Relaxed structures: In2GaAs3

Hydrostatic pressure was applied to In2GaAs3. The atoms and the lattice relaxed at each pressure.

In2GaAs3 (C2/m), at 1 GPa, relaxed in PBEsol (VASP):
{"group": "C2/m", "cell": {"a": 5.644, "b": 5.518, "c": 16.515, "beta": 90.85}, "sites": [["As", "4i", 0.018, 0, 0.9252], ["As", "4i", 0.0523, 0.5, 0.2622], ["As", "4i", 0.0955, 0, 0.568], ["Ga", "4i", 0.081, 0.5, 0.5805], ["In", "4i", 0.0191, 0.5, 0.9027], ["In", "4i", 0.0528, 0, 0.2656]]}

In2GaAs3 (C2/m), at 2 GPa, relaxed in PBEsol (VASP):
{"group": "C2/m", "cell": {"a": 5.627, "b": 5.493, "c": 16.384, "beta": 90.68}, "sites": [["As", "4i", 0.0217, 0, 0.9247], ["As", "4i", 0.0532, 0.5, 0.2626], ["As", "4i", 0.1001, 0, 0.5679], ["Ga", "4i", 0.087, 0.5, 0.5802], ["In", "4i", 0.0232, 0.5, 0.9028], ["In", "4i", 0.0531, 0, 0.2651]]}

In2GaAs3 (C2/m), at 3 GPa, relaxed in PBEsol (VASP):
{"group": "C2/m", "cell": {"a": 5.623, "b": 5.466, "c": 16.236, "beta": 90.42}, "sites": [["As", "4i", 0.0277, 0, 0.9242], ["As", "4i", 0.0542, 0.5, 0.2629], ["As", "4i", 0.1075, 0, 0.5673], ["Ga", "4i", 0.0942, 0.5, 0.5801], ["In", "4i", 0.03, 0.5, 0.9028], ["In", "4i", 0.0531, 0, 0.2652]]}

In2GaAs3 (C2/m), at 4 GPa, relaxed in PBEsol (VASP):
{"group": "C2/m", "cell": {"a": 5.674, "b": 5.436, "c": 15.821, "beta": 90.41}, "sites": [["As", "4i", 0.0495, 0.5, 0.2611], ["As", "4i", 0.083, 0, 0.9259], ["As", "4i", 0.1162, 0, 0.5675], ["Ga", "4i", 0.0995, 0.5, 0.5813], ["In", "4i", 0.0467, 0, 0.2609], ["In", "4i", 0.0834, 0.5, 0.9055]]}
